Relaxed structures: ZrCoGa2

Films of ZrCoGa2 were cut with (001) or (010) faces. Each has the bulk's composition, and bare surfaces. Indices refer to the conventional cell of the ordered crystal (Cmcm). The in-plane lattice was held at the bulk's, and all atoms relaxed.

ZrCoGa2 (Cmcm), relaxed in r2SCAN+rVV10:
{"group": "Cmcm", "cell": {"a": 4.005, "b": 9.455, "c": 6.356}, "sites": [["Co", "4c", 0, 0.2057, 0.25], ["Ga", "8f", 0, 0.3624, 0.5508], ["Zr", "4c", 0, 0.0754, 0.75]]}

The (001) surface of ZrCoGa2 (Cmcm), 9.5 Å film, relaxed in r2SCAN:
12
Lattice="5.1506 0.0028 0 -1.5667 3.6964 0 0 0 21.8779" pbc="T T F"
Ga 0.356 2.331 6.548
Co 1.822 0.772 7.635
Zr 2.91 3.413 7.78
Ga 0.444 2.368 9.069
Ga 3.167 1.342 9.645
Zr 0.649 0.275 10.939
Co 1.835 2.958 10.939
Ga 3.167 1.342 12.233
Ga 0.444 2.368 12.809
Zr 2.91 3.413 14.098
Co 1.822 0.772 14.243
Ga 0.356 2.331 15.329

The (001) surface of ZrCoGa2 (Cmcm), 9.5 Å film, relaxed in PBEsol:
12
Lattice="5.1179 -0.0004 0 -1.559 3.6783 0 0 0 21.8779" pbc="T T F"
Ga 0.305 2.299 6.564
Co 1.826 0.774 7.654
Zr 2.883 3.391 7.793
Ga 0.446 2.358 9.079
Ga 3.165 1.341 9.651
Zr 0.657 0.278 10.939
Co 1.833 2.947 10.939
Ga 3.165 1.341 12.227
Ga 0.446 2.358 12.799
Zr 2.883 3.391 14.085
Co 1.826 0.774 14.224
Ga 0.305 2.299 15.313

The (001) surface of ZrCoGa2 (Cmcm), 9.5 Å film, relaxed in r2SCAN+rVV10:
12
Lattice="5.1339 0.0013 0 -1.5627 3.687 0 0 0 21.8779" pbc="T T F"
Ga 0.342 2.32 6.556
Co 1.822 0.772 7.642
Zr 2.896 3.402 7.786
Ga 0.442 2.362 9.072
Ga 3.16 1.34 9.65
Zr 0.651 0.276 10.939
Co 1.83 2.95 10.939
Ga 3.16 1.34 12.228
Ga 0.442 2.362 12.806
Zr 2.896 3.402 14.092
Co 1.822 0.772 14.236
Ga 0.342 2.32 15.322

The (010) surface of ZrCoGa2 (Cmcm), 9.4 Å film, relaxed in r2SCAN:
16
Lattice="6.3785 0 0 0 4.0147 0 0 0 20.9996" pbc="T T F"
Zr 1.595 0 6.787
Ga 3.559 2.007 7.019
Ga 6.009 2.007 7.019
Co 4.784 0 7.672
Co 1.595 2.007 8.514
Ga 0.289 0 9.239
Ga 2.9 0 9.239
Zr 4.784 2.007 9.824
Zr 1.595 2.007 11.175
Ga 3.478 0 11.76
Ga 6.089 0 11.76
Co 4.784 2.007 12.486
Co 1.595 0 13.327
Ga 0.369 2.007 13.98
Ga 2.82 2.007 13.98
Zr 4.784 0 14.213

The (010) surface of ZrCoGa2 (Cmcm), 9.4 Å film, relaxed in PBEsol:
16
Lattice="6.3444 0 0 0 3.995 0 0 0 20.9996" pbc="T T F"
Zr 1.586 0 6.816
Ga 3.53 1.998 7.023
Ga 5.986 1.998 7.023
Co 4.758 0 7.683
Co 1.586 1.998 8.543
Ga 0.283 0 9.249
Ga 2.889 0 9.249
Zr 4.758 1.998 9.822
Zr 1.586 1.998 11.177
Ga 3.455 0 11.751
Ga 6.061 0 11.751
Co 4.758 1.998 12.457
Co 1.586 0 13.316
Ga 0.358 1.998 13.976
Ga 2.814 1.998 13.976
Zr 4.758 0 14.184

The (010) surface of ZrCoGa2 (Cmcm), 9.4 Å film, relaxed in r2SCAN+rVV10:
16
Lattice="6.3571 0 0 0 4.0044 0 0 0 20.9996" pbc="T T F"
Zr 1.589 0 6.786
Ga 3.545 2.002 7.026
Ga 5.991 2.002 7.026
Co 4.768 0 7.68
Co 1.589 2.002 8.525
Ga 0.291 0 9.243
Ga 2.888 0 9.243
Zr 4.768 2.002 9.822
Zr 1.589 2.002 11.178
Ga 3.469 0 11.756
Ga 6.066 0 11.756
Co 4.768 2.002 12.475
Co 1.589 0 13.32
Ga 0.366 2.002 13.973
Ga 2.812 2.002 13.973
Zr 4.768 0 14.213
